Relaxed structures: LiBSiO4

In LiBSiO4, one B atom in 5 was replaced by Ni, Zn or Sn. All runs used one cell of 35 atoms, in which the atoms and the lattice relaxed.

Ni substituting for B in LiBSiO4 (I-4), 1 in 5, spin-polarized, relaxed in r2SCAN:
{"group": "I-4", "cell": {"a": 9.885, "c": 7.066}, "sites": [["B", "8g", 0.1044, 0.8035, 0.743], ["Li", "2b", 0, 0, 0.5], ["Li", "8g", 0.0973, 0.2968, 0.9753], ["Ni", "2c", 0, 0.5, 0.25], ["O", "8g", 0.0032, 0.8645, 0.8699], ["O", "8g", 0.035, 0.6946, 0.6366], ["O", "8g", 0.066, 0.6304, 0.0958], ["O", "8g", 0.0953, 0.1588, 0.3883], ["O", "8g", 0.2182, 0.7441, 0.8501], ["Si", "2a", 0, 0, 0], ["Si", "8g", 0.1075, 0.294, 0.5199]]}

Ni substituting for B in LiBSiO4 (I-4), 1 in 5, spin-polarized, relaxed in PBEsol:
{"group": "I-4", "cell": {"a": 9.909, "c": 7.062}, "sites": [["B", "8g", 0.1042, 0.1967, 0.243], ["Li", "2a", 0, 0, 0], ["Li", "8g", 0.0978, 0.7029, 0.4775], ["Ni", "2d", 0, 0.5, 0.75], ["O", "8g", 0.0026, 0.1362, 0.3698], ["O", "8g", 0.0357, 0.3058, 0.1365], ["O", "8g", 0.0656, 0.3691, 0.5964], ["O", "8g", 0.0949, 0.8418, 0.888], ["O", "8g", 0.2183, 0.2555, 0.3501], ["Si", "2b", 0, 0, 0.5], ["Si", "8g", 0.1073, 0.706, 0.0196]]}

Zn substituting for B in LiBSiO4 (I-4), 1 in 5, spin-polarized, relaxed in r2SCAN:
{"group": "I-4", "cell": {"a": 9.862, "c": 7.157}, "sites": [["B", "8g", 0.1067, 0.195, 0.2428], ["Li", "2a", 0, 0, 0], ["Li", "8g", 0.0959, 0.7017, 0.4683], ["O", "8g", 0.0065, 0.1345, 0.37], ["O", "8g", 0.0355, 0.3037, 0.1399], ["O", "8g", 0.0644, 0.37, 0.583], ["O", "8g", 0.0944, 0.8397, 0.8892], ["O", "8g", 0.2216, 0.2551, 0.3478], ["Si", "2b", 0, 0, 0.5], ["Si", "8g", 0.1072, 0.7065, 0.0241], ["Zn", "2d", 0, 0.5, 0.75]]}

Zn substituting for B in LiBSiO4 (I-4), 1 in 5, spin-polarized, relaxed in PBEsol:
{"group": "I-4", "cell": {"a": 9.893, "c": 7.151}, "sites": [["B", "8g", 0.1065, 0.8048, 0.7426], ["Li", "2b", 0, 0, 0.5], ["Li", "8g", 0.0958, 0.2984, 0.9696], ["O", "8g", 0.006, 0.8649, 0.8698], ["O", "8g", 0.0359, 0.6958, 0.64], ["O", "8g", 0.0643, 0.6304, 0.0837], ["O", "8g", 0.0943, 0.1595, 0.3893], ["O", "8g", 0.2216, 0.7454, 0.8475], ["Si", "2a", 0, 0, 0], ["Si", "8g", 0.1073, 0.2936, 0.524], ["Zn", "2c", 0, 0.5, 0.25]]}

Sn substituting for B in LiBSiO4 (I-4), 1 in 5, spin-polarized, relaxed in r2SCAN:
{"group": "I-4", "cell": {"a": 9.97, "c": 7.346}, "sites": [["B", "8g", 0.1117, 0.8069, 0.7378], ["Li", "2b", 0, 0, 0.5], ["Li", "8g", 0.0801, 0.302, 0.916], ["O", "8g", 0.0219, 0.8706, 0.8696], ["O", "8g", 0.0294, 0.6994, 0.6485], ["O", "8g", 0.0692, 0.6381, 0.0652], ["O", "8g", 0.0989, 0.1598, 0.4008], ["O", "8g", 0.2271, 0.7396, 0.8243], ["Si", "2a", 0, 0, 0], ["Si", "8g", 0.1127, 0.2891, 0.5359], ["Sn", "2c", 0, 0.5, 0.25]]}

Sn substituting for B in LiBSiO4 (I-4), 1 in 5, spin-polarized, relaxed in PBEsol:
{"group": "I-4", "cell": {"a": 9.997, "c": 7.347}, "sites": [["B", "8g", 0.1115, 0.8066, 0.7376], ["Li", "2b", 0, 0, 0.5], ["Li", "8g", 0.0802, 0.3023, 0.9155], ["O", "8g", 0.0213, 0.87, 0.8694], ["O", "8g", 0.0297, 0.6989, 0.6484], ["O", "8g", 0.0688, 0.6392, 0.0662], ["O", "8g", 0.0987, 0.1592, 0.4008], ["O", "8g", 0.2271, 0.7398, 0.8236], ["Si", "2a", 0, 0, 0], ["Si", "8g", 0.1129, 0.2892, 0.5355], ["Sn", "2c", 0, 0.5, 0.25]]}
